Relaxed structures: NaInS2

In NaInS2, every S atom was replaced by O or Se. Each began in the structure of NaInS2, and the atoms and the lattice relaxed within its symmetry.

NaInS2 (R-3m), relaxed in optB88-vdW (CP2K):
{"group": "R-3m", "cell": {"a": 3.864, "c": 20.015}, "sites": [["In", "3a", 0, 0, 0], ["Na", "3b", 0, 0, 0.5], ["S", "6c", 0, 0, 0.2591]]}

NaInO2 (R-3m), relaxed in optB88-vdW (CP2K):
{"group": "R-3m", "cell": {"a": 3.292, "c": 16.519}, "sites": [["In", "3a", 0, 0, 0], ["Na", "3b", 0, 0, 0.5], ["O", "6c", 0, 0, 0.2612]]}

NaInSe2 (R-3m), relaxed in LDA (Quantum ESPRESSO):
{"group": "R-3m", "cell": {"a": 3.928, "c": 20.52}, "sites": [["In", "3a", 0, 0, 0], ["Na", "3b", 0, 0, 0.5], ["Se", "6c", 0, 0, 0.2588]]}

NaInSe2 (R-3m), relaxed in optB88-vdW (CP2K):
{"group": "R-3m", "cell": {"a": 4.053, "c": 20.999}, "sites": [["In", "3a", 0, 0, 0], ["Na", "3b", 0, 0, 0.5], ["Se", "6c", 0, 0, 0.2583]]}

NaInSe2 (R-3m), held on the lattice of NaInS2, relaxed in PBEsol (VASP):
{"group": "R-3m", "cell": {"a": 3.8, "c": 19.897}, "sites": [["In", "3a", 0, 0, 0], ["Na", "3b", 0, 0, 0.5], ["Se", "6c", 0, 0, 0.2554]]}

NaInSe2 (R-3m), held on the lattice of NaInS2, relaxed in LDA (Quantum ESPRESSO):
{"group": "R-3m", "cell": {"a": 3.76, "c": 19.547}, "sites": [["In", "3a", 0, 0, 0], ["Na", "3b", 0, 0, 0.5], ["Se", "6c", 0, 0, 0.2546]]}

NaInSe2 (R-3m), held on the lattice of NaInS2, relaxed in optB88-vdW (CP2K):
{"group": "R-3m", "cell": {"a": 3.864, "c": 20.015}, "sites": [["In", "3a", 0, 0, 0], ["Na", "3b", 0, 0, 0.5], ["Se", "6c", 0, 0, 0.2544]]}
